Relaxed structures: SrZn3Ga2

One point defect at a time was put into SrZn3Ga2: Zn vacancy; Ga vacancy; Sr vacancy. The perfect cell has 36 atoms. Its lattice was held, and the atoms relaxed.

SrZn3Ga2 (P6/mmm), relaxed in r2SCAN:
{"group": "P6/mmm", "cell": {"a": 5.674, "c": 4.132}, "sites": [["Ga", "2c", "1/3", "2/3", 0], ["Sr", "1a", 0, 0, 0], ["Zn", "3g", 0, 0.5, 0.5]]}

SrZn3Ga2 (P6/mmm), relaxed in PBEsol:
{"group": "P6/mmm", "cell": {"a": 5.609, "c": 4.135}, "sites": [["Ga", "2c", "1/3", "2/3", 0], ["Sr", "1a", 0, 0, 0], ["Zn", "3g", 0, 0.5, 0.5]]}

A neutral Zn vacancy in SrZn3Ga2 (P6/mmm), 36-atom cell, relaxed in r2SCAN:
{"group": "C2/m", "cell": {"a": 17.022, "b": 9.828, "c": 10.024, "beta": 124.48}, "sites": [["Ga", "8j", 0.0809, 0.349, 0.2384], ["Ga", "8j", 0.0821, 0.1695, 0.748], ["Ga", "8j", 0.2475, 0.169, 0.248], ["Sr", "4i", 0.0837, 0, 0.2523], ["Sr", "4i", 0.0854, 0.5, 0.7487], ["Sr", "4i", 0.2466, 0, 0.7494], ["Zn", "2c", 0, 0, 0.5], ["Zn", "4e", 0.25, 0.25, 0], ["Zn", "4f", 0.25, 0.25, 0.5], ["Zn", "4i", 0.1614, 0, 0.9978], ["Zn", "4i", 0.1677, 0.5, 0.5023], ["Zn", "8j", 0.0812, 0.2467, 0.9978], ["Zn", "8j", 0.0847, 0.2524, 0.4968]]}

A neutral Zn vacancy in SrZn3Ga2 (P6/mmm), 36-atom cell, relaxed in PBEsol:
{"group": "C2/m", "cell": {"a": 16.827, "b": 9.715, "c": 9.992, "beta": 124.15}, "sites": [["Ga", "8j", 0.0806, 0.3501, 0.2372], ["Ga", "8j", 0.0821, 0.1697, 0.7478], ["Ga", "8j", 0.2473, 0.1691, 0.248], ["Sr", "4i", 0.0835, 0, 0.2521], ["Sr", "4i", 0.0856, 0.5, 0.7481], ["Sr", "4i", 0.246, 0, 0.7488], ["Zn", "2c", 0, 0, 0.5], ["Zn", "4e", 0.25, 0.25, 0], ["Zn", "4f", 0.25, 0.25, 0.5], ["Zn", "4i", 0.1618, 0, 0.9976], ["Zn", "4i", 0.1681, 0.5, 0.5023], ["Zn", "8j", 0.0812, 0.2471, 0.9977], ["Zn", "8j", 0.0847, 0.2525, 0.4964]]}

A neutral Ga vacancy in SrZn3Ga2 (P6/mmm), 36-atom cell, relaxed in r2SCAN:
{"group": "R32", "cell": {"a": 9.828, "c": 24.789}, "sites": [["Ga", "3b", 0, 0, 0.5], ["Ga", "6c", 0, 0, 0.1676], ["Ga", "6c", 0, 0, 0.3342], ["Ga", "9d", 0, 0.3276, 0], ["Ga", "9e", 0, 0.336, 0.5], ["Sr", "9d", 0, 0.6712, 0], ["Sr", "9e", 0, 0.6671, 0.5], ["Zn", "18f", 0.0003, 0.1681, 0.7492], ["Zn", "18f", 0.0008, 0.1606, 0.0819], ["Zn", "18f", 0.0018, 0.1696, 0.5831]]}

A neutral Ga vacancy in SrZn3Ga2 (P6/mmm), 36-atom cell, relaxed in PBEsol:
{"group": "R32", "cell": {"a": 9.715, "c": 24.808}, "sites": [["Ga", "3b", 0, 0, 0.5], ["Ga", "6c", 0, 0, 0.1672], ["Ga", "6c", 0, 0, 0.3344], ["Ga", "9d", 0, 0.3304, 0], ["Ga", "9e", 0, 0.3368, 0.5], ["Sr", "9d", 0, 0.6724, 0], ["Sr", "9e", 0, 0.6674, 0.5], ["Zn", "18f", 0, 0.1675, 0.7492], ["Zn", "18f", 0.0008, 0.1603, 0.0812], ["Zn", "18f", 0.0015, 0.1694, 0.583]]}

A neutral Sr vacancy in SrZn3Ga2 (P6/mmm), 36-atom cell, relaxed in r2SCAN:
{"group": "R-3m", "cell": {"a": 9.828, "c": 24.789}, "sites": [["Ga", "18f", 0, 0.291, 0], ["Ga", "18g", 0, 0.3324, 0.5], ["Sr", "3b", 0, 0, 0.5], ["Sr", "6c", 0, 0, 0.1574], ["Sr", "6c", 0, 0, 0.3329], ["Zn", "18h", 0.0004, 0.5002, 0.922], ["Zn", "18h", 0.021, 0.5105, 0.248], ["Zn", "18h", 0.0264, 0.5132, 0.4185]]}

A neutral Sr vacancy in SrZn3Ga2 (P6/mmm), 36-atom cell, relaxed in PBEsol:
{"group": "R-3m", "cell": {"a": 9.715, "c": 24.808}, "sites": [["Ga", "18f", 0, 0.2913, 0], ["Ga", "18g", 0, 0.3317, 0.5], ["Sr", "3b", 0, 0, 0.5], ["Sr", "6c", 0, 0, 0.1574], ["Sr", "6c", 0, 0, 0.333], ["Zn", "18h", 0.0001, 0.5001, 0.9224], ["Zn", "18h", 0.0226, 0.5113, 0.2481], ["Zn", "18h", 0.0286, 0.5143, 0.4186]]}
